Relaxed structures: Pd5SnSe

In Pd5SnSe, one Sn atom in 4 was replaced by Mn, Ge or Pb. All runs used one cell of 28 atoms, in which the atoms and the lattice relaxed.

Mn substituting for Sn in Pd5SnSe (P4/mmm), 1 in 4, spin-polarized, relaxed in r2SCAN:
{"group": "I4/mmm", "cell": {"a": 8.086, "c": 14.139}, "sites": [["Mn", "2b", 0, 0, 0.5], ["Pd", "8h", 0.2477, 0.2477, 0.5], ["Pd", "16n", 0, 0.2478, 0.3628], ["Pd", "16n", 0, 0.2505, 0.1375], ["Se", "8f", 0.25, 0.25, 0.25], ["Sn", "2a", 0, 0, 0], ["Sn", "4c", 0, 0.5, 0]]}

Mn substituting for Sn in Pd5SnSe (P4/mmm), 1 in 4, spin-polarized, relaxed in PBEsol:
{"group": "I4/mmm", "cell": {"a": 8.001, "c": 14.04}, "sites": [["Mn", "2b", 0, 0, 0.5], ["Pd", "8h", 0.2471, 0.2471, 0.5], ["Pd", "16n", 0, 0.2469, 0.3616], ["Pd", "16n", 0, 0.2507, 0.139], ["Se", "8f", 0.25, 0.25, 0.25], ["Sn", "2a", 0, 0, 0], ["Sn", "4c", 0, 0.5, 0]]}

Ge substituting for Sn in Pd5SnSe (P4/mmm), 1 in 4, relaxed in r2SCAN:
{"group": "I4/mmm", "cell": {"a": 8.198, "c": 13.789}, "sites": [["Ge", "2a", 0, 0, 0], ["Pd", "8h", 0.2415, 0.2415, 0.5], ["Pd", "16n", 0, 0.2422, 0.1307], ["Pd", "16n", 0, 0.2542, 0.3592], ["Se", "8f", 0.25, 0.25, 0.25], ["Sn", "2b", 0, 0, 0.5], ["Sn", "4c", 0, 0.5, 0]]}

Ge substituting for Sn in Pd5SnSe (P4/mmm), 1 in 4, relaxed in PBEsol:
{"group": "I4/mmm", "cell": {"a": 8.059, "c": 13.878}, "sites": [["Ge", "2b", 0, 0, 0.5], ["Pd", "8h", 0.2483, 0.2483, 0], ["Pd", "16n", 0, 0.2446, 0.3642], ["Pd", "16n", 0, 0.252, 0.14], ["Se", "8f", 0.25, 0.25, 0.25], ["Sn", "2a", 0, 0, 0], ["Sn", "4c", 0, 0.5, 0]]}

Pb substituting for Sn in Pd5SnSe (P4/mmm), 1 in 4, relaxed in r2SCAN:
{"group": "I4/mmm", "cell": {"a": 8.216, "c": 13.948}, "sites": [["Pb", "2a", 0, 0, 0], ["Pd", "8h", 0.2492, 0.2492, 0.5], ["Pd", "16n", 0, 0.2476, 0.3621], ["Pd", "16n", 0, 0.2571, 0.1403], ["Se", "8f", 0.25, 0.25, 0.25], ["Sn", "2b", 0, 0, 0.5], ["Sn", "4c", 0, 0.5, 0]]}

Pb substituting for Sn in Pd5SnSe (P4/mmm), 1 in 4, relaxed in PBEsol:
{"group": "I4/mmm", "cell": {"a": 8.123, "c": 13.884}, "sites": [["Pb", "2b", 0, 0, 0.5], ["Pd", "8h", 0.2485, 0.2485, 0], ["Pd", "16n", 0, 0.2481, 0.1397], ["Pd", "16n", 0, 0.2557, 0.3584], ["Se", "8f", 0.25, 0.25, 0.25], ["Sn", "2a", 0, 0, 0], ["Sn", "4c", 0, 0.5, 0]]}
